GdPtPO (P4/nmm)

This crystal was modelled from LaPtAsO (P4/nmm) by replacing As by P, then replacing La by Gd.

Method
We optimised the atoms and lattice with plane-wave PBEsol in VASP, keeping the symmetry. We then ran the hybrid HSE06 (VASP) on the result. For comparison we relaxed it with the machine-learned potential SevenNet-0.

Computing times, on virtual CPUs of a shared Intel Xeon server
Method | k-points | One run
PBEsol (VASP) | 8×8×4 | 4.3 min on 8 CPUs
r2SCAN (VASP) | 8×8×4 | 5.5 min on 16 CPUs
mBEEF (VASP) | 8×8×4 | 76 min on 2 CPUs
HSE06 (VASP) | 8×8×4 | 75 min on 16 CPUs
SevenNet-0 | n/a | under 1 s on 1 CPU
One run is the wall time to compute the 8-atom cell from scratch, at fixed geometry with those k-points, plus any analysis of its bands, orbitals and charges, which differs between methods. HSE06 (VASP) takes its exact exchange from every second k-point along each axis.

A machine-learned potential finds that this structure, once disturbed, distorts and gains at least 47 meV per atom. The formation energy's elemental references include orthorhombic P. Optical values are for the mean permittivity over polarisations, from direct transitions, broadened by 0.1 eV or more, and lack excitons, local fields and phonons. They have a k-mesh of their own (14×14×8), which can leave them a few per cent off. Free electrons have Gaussian fillings of 0.2 eV here, and an assumed damping of 0.1 eV. In tests on transparent crystals, the index at 589 nm was typically 11% too high in PBEsol and 6% too high in r2SCAN. In tests on known metals, the reflectance of orange or red light was typically 5 points off, but up to 30 in coloured ones such as copper and gold. Where d or f shells are partly filled, semilocal DFT can put their empty levels several eV too low, or make an insulator a metal, and the spectrum is then far off. PBEsol: Without U the 4f levels lie too near the Fermi level. HSE06: An open 4f shell can settle in one of several states. HSE06 tends to make a metal's bands too wide and its moments too large, so a GGA is often nearer to measurement. The spins were started parallel, and another order may lie lower.

Structure
The crystal is tetragonal (P4/nmm). Its primitive cell in extended XYZ format, in Å:
8
Lattice="4.0773 0 0 0 4.0773 0 0 0 7.7155" pbc="T T T"
O 0 0 3.858
O 2.039 2.039 3.858
P 2.039 0 6.461
P 0 2.039 1.255
Gd 2.039 0 2.813
Gd 0 2.039 4.902
Pt 0 0 0
Pt 2.039 2.039 0

Properties
Property | Method and value
Formation energy (eV/atom) | PBEsol gives −1.930, SevenNet-0 gives −1.832
Spin moment per atom (μB) | PBEsol gives 1.73, HSE06 gives 1.75
Volume per atom (Å³) | PBEsol gives 16.03, SevenNet-0 gives 17.40
Reflectance at 589 nm (%) | PBEsol gives 23.0
Refractive index at 589 nm | PBEsol gives 2.76

It has no band gap in PBEsol. It has none in HSE06 either. mBEEF in the program VASP disagrees on the reflectance at 589 nm, giving 15.6%.

Stability
At 0 K, SevenNet-0 finds almost no stiffness against one strain.